Relaxed structures from a DFT study of interstitial P in ZrO2 (Pca21)

They can include metastable forms and reference structures, such as a clean host or a free molecule. Learned potentials proposed many of the starting structures, and made any amorphous part.

A periodic cell (O64PZr32, charge +4, atomic moments summing to 0.8 μB), relaxed in r2SCAN:
97
Lattice="10.5722 0 0 5.2861 -10.1442 0 5.2861 0 -10.1948" pbc="T T T"
Zr 16.501 -8.993 -10.186
Zr 18.731 -6.19 -10.19
Zr 7.989 -1.254 -10.178
Zr 10.65 -8.998 -10.135
P 14.193 -8.43 -10.068
O 14.324 -9.766 -8.992
O 19.888 -9.96 -8.881
O 17.298 -5.257 -8.929
O 11.962 -5.199 -8.9
O 14.611 -4.914 -8.928
O 9.35 -4.849 -8.915
O 6.597 -0.234 -8.887
O 12.024 -0.222 -8.883
O 13.924 -7.444 -8.733
O 16.635 -7.956 -8.369
O 8.648 -7.27 -8.389
O 5.997 -2.907 -8.367
O 11.254 -2.863 -8.35
O 13.924 -2.219 -8.37
O 8.618 -2.126 -8.377
O 11.268 -7.952 -8.332
Zr 15.75 -6.25 -7.662
Zr 10.378 -6.251 -7.63
Zr 7.77 -3.876 -7.642
Zr 13.032 -3.859 -7.593
Zr 5.084 -1.233 -7.628
Zr 10.405 -1.213 -7.594
Zr 12.868 -9.032 -7.495
Zr 18.387 -8.952 -7.547
O 14.392 -10.002 -6.39
O 6.5 -5.289 -6.395
O 11.787 -5.278 -6.366
O 9.134 -4.898 -6.37
O 14.442 -4.918 -6.402
O 11.757 -0.182 -6.359
O 9.126 -9.992 -6.296
O 6.444 -0.207 -6.329
O 15.068 -7.33 -5.988
O 7.192 -7.969 -5.76
O 12.446 -7.963 -5.768
O 9.82 -7.287 -5.822
O 7.21 -2.91 -5.814
O 12.489 -2.902 -5.803
O 4.544 -2.228 -5.806
O 9.858 -2.213 -5.847
Zr 15.973 -8.965 -5.13
Zr 8.081 -6.255 -5.092
Zr 13.374 -6.25 -5.114
Zr 5.43 -3.917 -5.129
Zr 10.714 -3.914 -5.104
Zr 8.075 -1.221 -5.088
Zr 13.361 -1.23 -5.063
Zr 10.68 -8.956 -5.028
O 14.643 -9.976 -3.837
O 6.679 -5.26 -3.835
O 11.966 -5.292 -3.831
O 9.33 -4.892 -3.836
O 14.603 -4.877 -3.846
O 6.699 -0.196 -3.834
O 11.96 -0.212 -3.841
O 9.322 -9.972 -3.731
O 6.01 -7.954 -3.252
O 13.978 -7.283 -3.346
O 5.992 -2.874 -3.286
O 11.279 -2.899 -3.276
O 8.648 -2.178 -3.263
O 11.281 -7.98 -3.21
O 8.643 -7.258 -3.239
O 3.353 -2.181 -3.215
Zr 7.722 -8.983 -2.681
Zr 13.12 -8.993 -2.634
Zr 5.108 -6.241 -2.573
Zr 10.43 -6.239 -2.601
Zr 7.764 -3.87 -2.614
Zr 13.032 -3.911 -2.585
Zr 5.168 -1.226 -2.561
Zr 10.433 -1.187 -2.549
O 14.473 -9.947 -1.267
O 11.801 -5.297 -1.273
O 6.506 -5.234 -1.3
O 3.89 -4.838 -1.281
O 9.199 -4.797 -1.316
O 6.632 -0.277 -1.313
O 1.264 -0.126 -1.273
O 9.155 -9.631 -1.115
O 12.651 -7.901 -0.817
O 4.707 -7.228 -0.707
O 9.779 -7.219 -0.666
O 1.938 -2.921 -0.732
O 7.231 -2.942 -0.698
O 9.916 -2.165 -0.697
O 4.567 -2.039 -0.682
O 7.465 -8.029 -0.507
Zr 8.017 -5.891 -0.042
Zr 10.764 -3.899 -0.008
Zr 5.407 -3.806 -0.002
Zr 8.153 -1.252 -0.017

A periodic cell (O64PZr32, charge +5), relaxed in r2SCAN:
97
Lattice="10.5722 0 0 5.2861 -10.1442 0 5.2861 0 -10.1948" pbc="T T T"
Zr 10.706 -8.88 -10.193
Zr 16.049 -8.946 -10.165
Zr 16.051 -3.874 -10.192
Zr 10.726 -3.844 -10.15
Zr 8.062 -1.2 -10.165
O 14.647 -9.96 -8.886
O 19.983 -9.899 -8.863
O 17.336 -5.252 -8.867
O 14.77 -4.878 -8.885
O 9.31 -4.849 -8.888
O 11.998 -0.225 -8.914
O 6.699 -0.049 -8.905
O 12.299 -5.308 -8.739
O 8.504 -7.451 -8.609
O 6.069 -2.726 -8.541
O 14.029 -2.119 -8.521
O 16.471 -7.989 -8.377
O 11.363 -2.902 -8.378
O 8.641 -2.182 -8.389
O 13.726 -7.233 -8.316
O 11.339 -7.454 -8.21
Zr 10.405 -1.245 -7.65
Zr 13.154 -9.158 -7.627
Zr 18.271 -9.069 -7.633
Zr 15.703 -6.273 -7.568
Zr 7.616 -3.795 -7.573
Zr 13.175 -3.631 -7.613
Zr 5.137 -1.149 -7.646
P 12.472 -6.408 -7.461
Zr 9.694 -6.316 -7.489
O 13.691 -5.505 -6.667
O 11.377 -5.435 -6.593
O 9.093 -10.082 -6.321
O 14.434 -10.019 -6.319
O 6.031 -4.972 -6.344
O 11.754 -0.236 -6.326
O 6.487 -0.022 -6.35
O 12.496 -7.598 -6.23
O 8.704 -5.021 -6.228
O 14.889 -2.484 -6.146
O 17.687 -7.846 -6.013
O 12.412 -2.955 -5.854
O 7.032 -2.659 -5.877
O 9.754 -2.332 -5.924
O 9.636 -7.421 -5.753
O 15.098 -7.345 -5.765
Zr 16.073 -8.948 -5.074
Zr 10.662 -3.923 -5.093
Zr 13.32 -1.249 -5.078
Zr 10.665 -8.987 -5.045
Zr 8.123 -1.191 -5.023
Zr 5.413 -3.666 -4.888
Zr 7.938 -6.458 -4.746
Zr 13.401 -6.515 -4.688
O 12.055 -5.176 -3.861
O 14.685 -5.003 -3.911
O 9.396 -9.993 -3.781
O 14.717 -9.962 -3.782
O 9.441 -4.979 -3.772
O 6.724 -0.141 -3.792
O 12.075 -0.139 -3.768
O 11.696 -7.725 -3.654
O 6.775 -5.098 -3.71
O 6.345 -7.703 -3.495
O 3.616 -2.346 -3.497
O 11.394 -2.787 -3.432
O 8.766 -2.219 -3.343
O 8.903 -7.395 -3.175
O 6.165 -2.748 -3.21
O 14.237 -7.408 -3.116
Zr 13.095 -3.832 -2.599
Zr 7.81 -8.989 -2.453
Zr 13.105 -9.022 -2.494
Zr 10.551 -6.254 -2.536
Zr 5.266 -6.19 -2.478
Zr 7.882 -3.8 -2.455
Zr 10.503 -1.189 -2.534
Zr 5.169 -1.149 -2.474
O 11.864 -5.196 -1.287
O 9.257 -4.878 -1.28
O 3.93 -4.826 -1.328
O 6.564 -0.156 -1.255
O 9.171 -9.982 -1.22
O 14.506 -9.895 -1.223
O 1.215 -0.108 -1.23
O 6.587 -5.211 -1.145
O 12.424 -7.85 -0.9
O 1.921 -2.775 -0.899
O 9.838 -2.226 -0.836
O 7.199 -7.88 -0.746
O 9.885 -7.266 -0.701
O 4.621 -7.178 -0.694
O 7.228 -2.845 -0.688
O 4.569 -2.201 -0.718
Zr 8.191 -6.204 -0.101
Zr 13.366 -6.19 -0.09
Zr 8.146 -1.15 -0.036

A periodic cell (O64PZr32, charge +3), relaxed in r2SCAN:
97
Lattice="10.5722 0 0 5.2861 -10.1442 0 5.2861 0 -10.1948" pbc="T T T"
Zr 8.058 -1.246 -10.151
Zr 10.706 -8.952 -10.129
O 12 -5.285 -8.958
O 9.34 -4.892 -8.963
O 11.993 -0.225 -8.985
O 14.675 -9.967 -8.934
O 19.906 -9.969 -8.9
O 17.276 -5.278 -8.948
O 14.644 -4.901 -8.948
O 6.712 -0.203 -8.898
O 16.586 -7.983 -8.379
O 8.683 -7.286 -8.37
O 13.956 -7.252 -8.365
O 6.01 -2.862 -8.41
O 11.315 -2.923 -8.392
O 13.953 -2.204 -8.4
O 11.332 -7.987 -8.286
O 8.669 -2.163 -8.33
Zr 13.195 -9.01 -7.774
Zr 18.325 -8.995 -7.731
Zr 15.729 -6.263 -7.685
Zr 10.448 -6.247 -7.705
Zr 7.768 -3.873 -7.731
Zr 13.087 -3.933 -7.7
Zr 5.086 -1.216 -7.662
Zr 10.495 -1.189 -7.682
O 9.063 -9.999 -6.359
O 14.528 -9.993 -6.397
O 11.931 -5.345 -6.42
O 6.533 -5.237 -6.415
O 14.513 -4.875 -6.397
O 9.202 -4.729 -6.448
O 6.7 -0.254 -6.392
O 11.823 -0.169 -6.378
O 12.56 -2.971 -5.864
O 15.245 -7.265 -5.824
O 9.978 -6.897 -5.785
O 7.266 -2.931 -5.826
O 4.61 -2.157 -5.837
O 10.032 -2.219 -5.823
O 12.72 -8.191 -5.701
O 7.476 -7.948 -5.747
P 11.711 -9.308 -5.253
Zr 8.045 -5.97 -5.179
Zr 16.064 -8.986 -5.073
Zr 13.486 -6.218 -5.114
Zr 10.813 -4 -5.138
Zr 5.449 -3.85 -5.117
Zr 8.342 -1.368 -5.144
Zr 13.339 -1.318 -5.07
Zr 9.43 -8.538 -4.873
O 6.957 -0.033 -4.037
O 12.019 -5.314 -3.854
O 14.655 -4.923 -3.861
O 14.757 -9.991 -3.818
O 6.699 -5.221 -3.823
O 9.343 -4.89 -3.845
O 12.043 -0.21 -3.792
O 9.294 -10.119 -3.658
O 8.619 -7.341 -3.354
O 11.226 -7.997 -3.277
O 13.94 -7.26 -3.288
O 11.316 -2.916 -3.329
O 6.044 -2.836 -3.316
O 3.379 -2.325 -3.309
O 8.681 -2.199 -3.275
O 6.008 -7.976 -3.229
Zr 5.145 -6.272 -2.555
Zr 10.444 -6.296 -2.571
Zr 13.047 -3.959 -2.559
Zr 10.46 -1.227 -2.551
Zr 13.132 -8.913 -2.497
Zr 7.785 -3.888 -2.541
Zr 5.073 -1.298 -2.453
Zr 7.676 -9.02 -2.378
O 6.513 -0.201 -1.385
O 14.442 -9.972 -1.26
O 6.539 -5.29 -1.291
O 11.798 -5.309 -1.292
O 3.883 -4.915 -1.299
O 9.167 -4.903 -1.296
O 9.111 -10.014 -1.193
O 1.183 -0.204 -1.218
O 9.837 -7.307 -0.771
O 7.2 -2.889 -0.762
O 9.856 -2.224 -0.751
O 12.512 -7.977 -0.714
O 4.577 -7.284 -0.731
O 1.929 -2.917 -0.748
O 4.55 -2.24 -0.7
O 7.204 -7.978 -0.636
Zr 10.74 -8.99 -0.065
Zr 13.393 -6.262 -0.009
Zr 8.118 -6.248 -0.022
Zr 5.466 -3.941 -0.012
Zr 10.734 -3.916 -0.038
Zr 8.108 -1.218 -0.045

A periodic cell (O64PZr32, charge -1), relaxed in r2SCAN:
97
Lattice="10.5722 0 0 5.2861 -10.1442 0 5.2861 0 -10.1948" pbc="T T T"
Zr 18.66 -6.259 -10.16
Zr 13.38 -6.231 -10.177
Zr 10.761 -3.856 -10.161
O 19.906 -9.944 -9.074
O 6.736 -0.099 -8.966
O 14.641 -9.947 -8.945
O 12.049 -5.218 -8.9
O 17.288 -5.219 -8.906
O 9.371 -4.862 -8.898
O 14.697 -4.842 -8.893
O 11.985 -0.178 -8.924
O 6.173 -2.714 -8.61
O 13.928 -2.129 -8.5
O 11.318 -7.897 -8.425
O 16.558 -7.931 -8.383
O 8.628 -7.224 -8.356
O 13.956 -7.241 -8.395
O 11.325 -2.878 -8.328
O 8.691 -2.159 -8.332
Zr 5.142 -1.076 -7.772
Zr 13.098 -8.951 -7.688
Zr 7.748 -3.839 -7.653
Zr 13.163 -3.845 -7.651
Zr 10.45 -1.163 -7.675
Zr 18.35 -8.953 -7.647
Zr 10.424 -6.257 -7.643
Zr 15.699 -6.243 -7.629
O 9.465 -9.463 -6.709
O 15.323 -2.848 -6.595
O 6.704 -0.216 -6.473
O 14.542 -9.906 -6.411
O 6.535 -5.275 -6.368
O 11.771 -5.302 -6.378
O 14.353 -5.056 -6.366
O 9.145 -4.842 -6.379
O 11.876 -0.212 -6.308
O 12.513 -3.027 -5.851
O 12.5 -7.983 -5.843
O 7.22 -7.94 -5.822
O 15.139 -7.257 -5.793
O 9.932 -2.143 -5.803
O 9.914 -7.134 -5.701
O 7.285 -2.913 -5.743
P 4.536 -1.675 -5.398
Zr 10.724 -9.028 -5.174
Zr 10.689 -3.959 -5.165
Zr 8.124 -1.142 -5.156
Zr 16.01 -8.908 -5.118
Zr 8.121 -6.257 -5.111
Zr 13.314 -6.281 -5.099
Zr 5.535 -3.973 -4.986
Zr 12.764 -1.434 -4.696
O 9.184 -9.937 -3.889
O 14.546 -9.89 -3.872
O 6.737 -5.268 -3.791
O 11.939 -5.228 -3.818
O 9.353 -4.829 -3.793
O 14.605 -4.847 -3.799
O 6.676 -0.18 -3.85
O 11.776 -0.013 -3.68
O 11.385 -2.692 -3.478
O 11.239 -7.956 -3.276
O 5.972 -7.86 -3.269
O 8.615 -2.157 -3.272
O 8.61 -7.209 -3.243
O 13.88 -7.208 -3.235
O 5.969 -2.988 -3.062
O 3.224 -2.123 -2.933
Zr 12.997 -8.927 -2.591
Zr 10.388 -6.26 -2.56
Zr 5.084 -1.188 -2.601
Zr 7.762 -8.903 -2.534
Zr 5.112 -6.223 -2.519
Zr 13.045 -3.955 -2.497
Zr 7.785 -3.871 -2.503
Zr 10.296 -1.109 -2.538
O 9.141 -9.941 -1.293
O 14.413 -9.915 -1.346
O 11.779 -5.259 -1.271
O 6.478 -0.18 -1.307
O 6.503 -5.26 -1.241
O 3.852 -4.865 -1.232
O 9.146 -4.888 -1.247
O 1.205 -0.19 -1.247
O 1.932 -2.911 -0.762
O 9.841 -2.194 -0.815
O 7.235 -7.921 -0.735
O 12.506 -7.949 -0.714
O 9.865 -7.257 -0.738
O 4.574 -7.227 -0.71
O 7.255 -2.899 -0.673
O 4.618 -2.141 -0.63
Zr 8.066 -1.145 -0.054
Zr 10.72 -8.952 -0.018
Zr 5.467 -8.925 -0.03
Zr 10.755 -3.846 -0.001
Zr 2.795 -1.208 -0.029

A periodic cell (O64PZr32, charge -3), relaxed in r2SCAN:
97
Lattice="10.5722 0 0 5.2861 -10.1442 0 5.2861 0 -10.1948" pbc="T T T"
Zr 18.657 -6.302 -10.19
Zr 10.579 -3.781 -10.106
O 8.951 -2.691 -9.117
O 14.566 -10.061 -8.957
O 19.827 -9.879 -8.986
O 17.248 -5.393 -9.043
O 14.516 -4.961 -9.045
O 6.667 -0.25 -8.98
O 11.894 -0.202 -8.984
O 11.968 -5.261 -8.93
O 9.397 -5.081 -8.905
O 11.269 -8.025 -8.4
O 16.501 -7.976 -8.364
O 13.901 -7.303 -8.386
O 8.618 -7.305 -8.316
O 13.748 -2.04 -8.301
O 11.228 -2.949 -8.16
P 16.282 -3.196 -7.932
Zr 13.074 -9.016 -7.687
Zr 18.24 -8.97 -7.698
Zr 10.467 -6.317 -7.651
Zr 15.728 -6.156 -7.702
Zr 13.085 -3.885 -7.686
Zr 8.04 -3.753 -7.576
Zr 10.296 -1.216 -7.568
Zr 5.046 -0.931 -7.622
O 8.33 -1.751 -7.139
O 9.102 -9.883 -6.384
O 6.649 -5.428 -6.389
O 11.856 -5.288 -6.404
O 9.289 -4.874 -6.35
O 14.429 -4.927 -6.401
O 11.774 -0.219 -6.42
O 6.474 -0.093 -6.377
O 14.513 -9.773 -6.342
O 12.499 -7.931 -5.851
O 7.242 -8.024 -5.772
O 9.879 -7.241 -5.792
O 15.201 -7.197 -5.784
O 12.614 -2.961 -5.761
O 4.646 -2.001 -5.554
O 10.089 -2.071 -5.492
O 7.412 -3.163 -5.37
Zr 5.501 -3.868 -5.208
Zr 10.73 -8.934 -5.095
Zr 16.017 -8.937 -5.116
Zr 13.402 -6.271 -5.139
Zr 8.088 -6.248 -5.135
Zr 10.798 -3.922 -5.091
Zr 8.136 -1.237 -5.13
Zr 13.345 -1.181 -5.123
O 9.295 -9.894 -3.856
O 11.986 -5.29 -3.866
O 14.629 -4.854 -3.852
O 6.705 -0.191 -3.878
O 11.956 -0.199 -3.851
O 14.61 -9.969 -3.829
O 6.651 -5.334 -3.828
O 9.325 -4.896 -3.84
O 11.267 -7.977 -3.267
O 8.598 -7.264 -3.267
O 13.892 -7.262 -3.265
O 3.239 -2.127 -3.255
O 5.948 -7.976 -3.231
O 11.234 -2.983 -3.205
O 5.928 -2.94 -3.242
O 8.575 -2.156 -3.127
Zr 5.102 -1.185 -2.695
Zr 7.726 -8.969 -2.591
Zr 13.05 -8.995 -2.571
Zr 10.368 -6.274 -2.587
Zr 5.1 -6.229 -2.568
Zr 7.675 -3.903 -2.603
Zr 13.059 -3.905 -2.593
Zr 10.375 -1.237 -2.589
O 11.798 -5.336 -1.364
O 14.428 -9.984 -1.304
O 9.134 -9.942 -1.318
O 6.453 -5.268 -1.28
O 3.818 -4.885 -1.252
O 9.099 -4.908 -1.341
O 1.195 -0.222 -1.333
O 6.476 -0.203 -1.341
O 4.593 -2.176 -0.992
O 12.41 -2.896 -0.829
O 7.209 -8.009 -0.729
O 12.495 -8.023 -0.702
O 4.571 -7.302 -0.747
O 9.844 -7.264 -0.747
O 9.825 -2.206 -0.685
O 7.155 -2.923 -0.619
Zr 5.435 -9 -0.069
Zr 10.704 -3.976 -0.145
Zr 2.822 -1.243 -0.134
Zr 10.692 -8.99 -0.034
Zr 8.017 -6.255 -0.037
Zr 8.042 -1.204 -0.025

A periodic cell (O64PZr32, charge -2, atomic moments summing to 0.6 μB), relaxed in r2SCAN:
97
Lattice="10.5722 0 0 5.2861 -10.1442 0 5.2861 0 -10.1948" pbc="T T T"
Zr 18.659 -6.31 -10.181
Zr 10.584 -3.784 -10.113
O 8.936 -2.723 -9.12
O 14.552 -10.059 -8.953
O 19.802 -9.851 -8.988
O 17.271 -5.34 -9.014
O 14.617 -4.869 -8.982
O 6.649 -0.258 -8.972
O 11.886 -0.221 -8.982
O 12.005 -5.259 -8.924
O 9.426 -5.1 -8.901
O 11.262 -8.036 -8.398
O 16.49 -7.988 -8.381
O 13.898 -7.272 -8.377
O 8.602 -7.294 -8.291
O 13.794 -2.056 -8.283
O 11.228 -2.943 -8.171
P 5.762 -3.068 -8.028
Zr 13.064 -9.015 -7.681
Zr 18.217 -8.969 -7.696
Zr 15.732 -6.215 -7.696
Zr 13.056 -3.877 -7.673
Zr 10.48 -6.334 -7.636
Zr 8.043 -3.844 -7.59
Zr 10.26 -1.235 -7.568
Zr 5 -0.848 -7.608
O 8.274 -1.798 -7.154
O 9.073 -9.855 -6.365
O 6.631 -5.397 -6.409
O 11.867 -5.283 -6.4
O 14.486 -4.87 -6.42
O 11.751 -0.218 -6.421
O 6.459 -0.071 -6.374
O 14.488 -9.795 -6.343
O 9.294 -4.884 -6.347
O 12.496 -7.911 -5.853
O 7.214 -8.007 -5.78
O 9.877 -7.235 -5.777
O 15.193 -7.203 -5.812
O 12.599 -2.962 -5.753
O 4.635 -2.01 -5.593
O 10.067 -2.085 -5.512
O 7.403 -3.187 -5.375
Zr 5.502 -3.857 -5.179
Zr 16.003 -8.953 -5.111
Zr 10.733 -8.92 -5.07
Zr 8.076 -6.252 -5.129
Zr 13.419 -6.251 -5.147
Zr 10.791 -3.923 -5.079
Zr 8.117 -1.257 -5.138
Zr 13.336 -1.186 -5.12
O 9.294 -9.904 -3.853
O 11.989 -5.297 -3.866
O 14.634 -4.861 -3.85
O 6.706 -0.193 -3.877
O 11.953 -0.202 -3.852
O 14.606 -9.979 -3.831
O 6.649 -5.342 -3.823
O 9.321 -4.903 -3.832
O 8.602 -7.273 -3.272
O 13.898 -7.267 -3.286
O 3.248 -2.137 -3.266
O 5.947 -7.983 -3.23
O 11.27 -7.987 -3.248
O 11.233 -2.992 -3.199
O 5.927 -2.941 -3.24
O 8.575 -2.166 -3.143
Zr 5.105 -1.183 -2.69
Zr 7.726 -8.975 -2.593
Zr 13.063 -8.997 -2.572
Zr 10.368 -6.287 -2.588
Zr 5.103 -6.238 -2.557
Zr 7.679 -3.907 -2.598
Zr 13.071 -3.914 -2.6
Zr 10.371 -1.238 -2.59
O 11.81 -5.352 -1.365
O 14.435 -9.989 -1.302
O 9.139 -9.941 -1.315
O 6.457 -5.269 -1.273
O 9.105 -4.914 -1.327
O 1.205 -0.217 -1.332
O 6.49 -0.213 -1.342
O 3.819 -4.888 -1.248
O 4.595 -2.169 -0.984
O 12.414 -2.894 -0.843
O 7.211 -7.982 -0.726
O 12.5 -8.029 -0.691
O 4.562 -7.306 -0.744
O 9.854 -7.262 -0.728
O 9.816 -2.21 -0.712
O 7.158 -2.923 -0.622
Zr 10.723 -3.969 -0.207
Zr 5.443 -9 -0.079
Zr 10.698 -9.012 -0.051
Zr 2.825 -1.247 -0.129
Zr 8.043 -6.255 -0.024
Zr 8.042 -1.207 -0.027

A periodic cell (O64PZr32, charge +2, atomic moments summing to 0.7 μB), relaxed in r2SCAN:
97
Lattice="10.5722 0 0 5.2861 -10.1442 0 5.2861 0 -10.1948" pbc="T T T"
Zr 10.738 -8.956 -10.158
Zr 8.064 -1.23 -10.162
O 12.008 -5.283 -8.958
O 9.342 -4.891 -8.965
O 11.995 -0.227 -8.984
O 14.675 -9.96 -8.923
O 19.917 -9.966 -8.907
O 17.283 -5.28 -8.944
O 14.654 -4.902 -8.942
O 6.719 -0.203 -8.893
O 16.583 -7.98 -8.384
O 8.688 -7.288 -8.394
O 13.951 -7.251 -8.351
O 6.006 -2.859 -8.407
O 11.311 -2.923 -8.385
O 13.948 -2.201 -8.4
O 11.336 -7.986 -8.296
O 8.668 -2.154 -8.327
Zr 13.188 -9.007 -7.76
Zr 18.326 -8.987 -7.737
Zr 10.444 -6.252 -7.704
Zr 15.733 -6.264 -7.679
Zr 7.767 -3.862 -7.731
Zr 13.092 -3.934 -7.701
Zr 5.081 -1.209 -7.661
Zr 10.492 -1.186 -7.676
O 9.21 -4.691 -6.452
O 9.052 -9.993 -6.359
O 14.518 -9.99 -6.394
O 11.928 -5.344 -6.419
O 6.533 -5.222 -6.414
O 14.509 -4.876 -6.393
O 6.672 -0.238 -6.383
O 11.824 -0.164 -6.385
O 12.561 -2.966 -5.863
O 7.432 -7.905 -5.808
O 15.225 -7.274 -5.827
O 9.939 -6.883 -5.815
O 7.262 -2.913 -5.83
O 4.608 -2.161 -5.846
O 10.031 -2.2 -5.806
O 12.676 -8.192 -5.683
P 11.663 -9.307 -5.231
Zr 8.07 -5.975 -5.189
Zr 16.085 -8.988 -5.073
Zr 13.483 -6.226 -5.114
Zr 10.818 -3.985 -5.133
Zr 5.45 -3.85 -5.116
Zr 8.331 -1.348 -5.142
Zr 13.34 -1.308 -5.065
Zr 9.378 -8.526 -4.841
O 6.927 -0.042 -4.028
O 12.019 -5.322 -3.856
O 9.347 -4.861 -3.85
O 14.661 -4.937 -3.866
O 14.731 -9.976 -3.82
O 6.704 -5.224 -3.826
O 11.981 -0.304 -3.8
O 4.022 -0.028 -3.636
O 6.003 -7.992 -3.252
O 11.224 -8.002 -3.261
O 8.633 -7.274 -3.306
O 13.937 -7.258 -3.282
O 11.303 -2.946 -3.298
O 6.05 -2.846 -3.318
O 3.39 -2.355 -3.317
O 8.67 -2.191 -3.274
Zr 5.16 -6.282 -2.563
Zr 10.442 -6.284 -2.573
Zr 13.049 -3.965 -2.558
Zr 10.453 -1.224 -2.555
Zr 7.706 -9.051 -2.453
Zr 13.135 -8.918 -2.506
Zr 7.79 -3.892 -2.545
Zr 5.09 -1.309 -2.445
O 6.532 -0.209 -1.381
O 14.453 -9.973 -1.266
O 6.544 -5.292 -1.294
O 11.805 -5.311 -1.284
O 3.895 -4.919 -1.304
O 9.17 -4.902 -1.294
O 9.146 -10.006 -1.181
O 1.201 -0.224 -1.226
O 7.201 -2.887 -0.762
O 12.527 -7.987 -0.713
O 4.586 -7.288 -0.742
O 9.867 -7.289 -0.747
O 1.94 -2.924 -0.733
O 4.551 -2.245 -0.691
O 9.858 -2.229 -0.742
O 7.218 -7.978 -0.642
Zr 10.744 -8.991 -0.066
Zr 8.12 -6.268 -0.029
Zr 13.403 -6.265 -0.015
Zr 5.473 -3.946 -0.011
Zr 10.737 -3.917 -0.033
Zr 8.117 -1.215 -0.048

A periodic cell (O64PZr32, charge +4, atomic moments summing to 0.7 μB), relaxed in r2SCAN:
97
Lattice="10.5722 0 0 5.2861 -10.1442 0 5.2861 0 -10.1948" pbc="T T T"
Zr 18.659 -6.27 -10.192
Zr 10.743 -3.95 -10.194
Zr 13.402 -1.279 -10.184
Zr 10.703 -8.976 -10.087
Zr 8.051 -1.258 -10.125
O 11.998 -5.295 -8.96
O 9.341 -4.919 -8.956
O 14.64 -4.929 -8.965
O 11.977 -0.244 -8.986
O 14.653 -9.969 -8.897
O 19.912 -9.999 -8.852
O 17.275 -5.281 -8.945
O 6.711 -0.229 -8.815
O 16.59 -7.967 -8.441
O 8.695 -7.339 -8.446
O 13.97 -7.287 -8.407
O 6.005 -2.859 -8.42
O 11.321 -2.915 -8.401
O 13.984 -2.233 -8.4
O 11.329 -7.97 -8.313
O 8.673 -2.191 -8.347
Zr 18.282 -9.024 -7.76
Zr 13.149 -9.006 -7.711
Zr 10.438 -6.255 -7.701
Zr 15.723 -6.277 -7.683
Zr 7.76 -3.872 -7.729
Zr 13.08 -3.938 -7.712
Zr 10.46 -1.201 -7.654
Zr 5.111 -1.208 -7.581
O 8.963 -10.074 -6.365
O 11.906 -5.333 -6.417
O 6.539 -5.226 -6.408
O 14.522 -4.852 -6.408
O 9.191 -4.741 -6.432
O 11.746 -0.142 -6.372
O 14.437 -9.994 -6.341
O 6.523 -0.039 -6.209
O 15.242 -7.258 -5.85
O 12.54 -2.963 -5.901
O 7.222 -2.848 -5.902
O 7.439 -7.937 -5.801
O 9.936 -6.99 -5.845
O 4.584 -2.173 -5.804
O 9.978 -2.214 -5.823
O 12.701 -8.038 -5.737
Zr 8.053 -5.977 -5.185
Zr 10.807 -3.969 -5.157
Zr 16.056 -8.969 -5.05
Zr 13.501 -6.154 -5.116
Zr 5.472 -3.841 -5.119
Zr 8.284 -1.334 -5.105
Zr 9.301 -8.618 -4.976
Zr 13.323 -1.382 -5.004
P 11.797 -9.032 -4.95
O 12.404 -10.059 -3.928
O 12.023 -5.302 -3.842
O 6.732 -5.191 -3.825
O 9.377 -4.914 -3.844
O 14.677 -4.897 -3.844
O 12.154 -0.138 -3.772
O 9.448 -10.108 -3.671
O 14.86 -10.011 -3.745
O 11.301 -8.018 -3.683
O 8.646 -7.379 -3.435
O 13.961 -7.283 -3.357
O 11.399 -2.858 -3.409
O 6.111 -2.781 -3.362
O 6.059 -7.937 -3.252
O 3.416 -2.322 -3.268
O 8.73 -2.226 -3.292
Zr 5.151 -6.278 -2.566
Zr 10.433 -6.283 -2.604
Zr 13.059 -3.961 -2.535
Zr 7.8 -3.873 -2.53
Zr 10.514 -1.257 -2.525
Zr 5.113 -1.313 -2.417
Zr 7.724 -8.983 -2.323
Zr 13.322 -8.894 -2.333
O 6.534 -0.162 -1.374
O 6.523 -5.303 -1.286
O 11.768 -5.309 -1.306
O 3.874 -4.958 -1.28
O 9.178 -4.97 -1.33
O 9.109 -10.057 -1.177
O 14.482 -10.052 -1.176
O 1.199 -0.199 -1.181
O 4.448 -7.438 -0.877
O 9.762 -7.415 -0.946
O 12.4 -7.907 -0.795
O 7.184 -2.898 -0.774
O 12.483 -2.913 -0.767
O 9.835 -2.293 -0.792
O 4.542 -2.261 -0.688
O 7.145 -7.96 -0.632
Zr 10.707 -9.018 -0.055
Zr 8.112 -6.265 -0.022
Zr 10.73 -3.926 -0.024
